Relaxed structures: Sc2Ru3Ni3C2

In Sc2Ru3Ni3C2, every Ni atom was replaced by Fe, Co, Cu or Pd. Each began in the structure of Sc2Ru3Ni3C2, and the atoms and the lattice relaxed within its symmetry.

Sc2Ru3Pd3C2 (P-4m2), held on the lattice of Sc2Ru3Ni3C2, relaxed in PBE (VASP):
{"group": "P-4m2", "cell": {"a": 3.974, "c": 7.99}, "sites": [["C", "2f", 0.5, 0.5, 0.2518], ["Pd", "1b", 0.5, 0.5, 0], ["Pd", "2g", 0, 0.5, 0.2516], ["Ru", "1c", 0.5, 0.5, 0.5], ["Ru", "2g", 0, 0.5, 0.745], ["Sc", "1a", 0, 0, 0], ["Sc", "1d", 0, 0, 0.5]]}
